Cubic Li4V4Os4Sn3Pb from first principles

This crystal was built from LiNbOsSn (F-43m) by replacing Nb by V, then replacing 25% of the Sn by Pb in an ordered pattern.

Method
HSE06: hybrid DFT (VASP), gave the structure
r2SCAN: meta-GGA DFT (VASP), relaxed for itself
PET-MAD-S 1.6+D3(BJ): machine-learned potential, relaxed for itself

Computing times, on virtual CPUs of a shared Intel Xeon server
Method | k-points | One run
HSE06 (VASP) | 3×3×3 | not given
r2SCAN (VASP) | 4×4×4 | not given
M08-SO (VASP) | 2×2×2 | not given
PET-MAD-S 1.6+D3(BJ) | n/a | under 1 s on 1 CPU
PBEsol+DMFT (w2dynamics) | 6×6×6 | 9.9 min on 8 CPUs
One run is the wall time to compute the 16-atom cell from scratch, at fixed geometry with those k-points, plus any analysis of its bands, orbitals and charges, which differs between methods. Semilocal runs correct the energies, forces and stresses of HSE06 (VASP) for a coarse k-mesh, and a single run's time leaves them out. DMFT's k-points and times are for primitive cells, which can have fewer atoms, and one run covers its bands and all the iterations of its loop.

Spin-orbit coupling is left out of the properties listed below, though the crystal holds Os and Pb. The HSE06 k-mesh is coarse, which can put its gap about 0.05 eV off.

Structure
The crystal is cubic (P-43m). Its primitive cell in POSCAR format:
Li4V4Os4Sn3Pb
1.0
-6.1815 0 0
0 0 -6.1815
0 -6.1815 0
Li V Pb Sn Os
4 4 1 3 4
Direct
0.002 0.002 0.002
0.002 0.498 0.498
0.498 0.002 0.498
0.498 0.498 0.002
0.25 0.25 0.25
0.25 0.75 0.75
0.75 0.25 0.75
0.75 0.75 0.25
0.75 0.75 0.75
0.75 0.25 0.25
0.25 0.75 0.25
0.25 0.25 0.75
0.4971 0.4971 0.4971
0.4971 0.0029 0.0029
0.0029 0.4971 0.0029
0.0029 0.0029 0.4971

Properties
Property | HSE06 | r2SCAN | PET-MAD-S 1.6+D3(BJ)
Band gap (eV) | 0.79 | 0.34 | n/a
Formation energy (eV/atom) | −0.227 | −0.169 | −0.069
Volume per atom (Å³) | 14.76 | 14.96 | 14.80
Bulk modulus (GPa) | n/a | n/a | 166

In HSE06 the gap is indirect. M08-SO typically makes a semiconductor's gap 1.7 eV too wide. The hybrid M08-SO in the program VASP disagrees on the band gap, giving 2.88 eV. LDA in the program GPAW disagrees on the band gap, giving 0.04 eV. Dynamical mean-field theory (PBEsol+DMFT in w2dynamics; U = 4.9 eV and J = 0.64 eV on V d) describes the paramagnet at 600 K. Such results depend on U and J. The paramagnet is a semimetal, or has a gap too narrow to survive at this temperature. It has no large unscreened d moment.

Stability
At 0 K, SOGGA in the program VASP finds no imaginary vibration at the zone centre.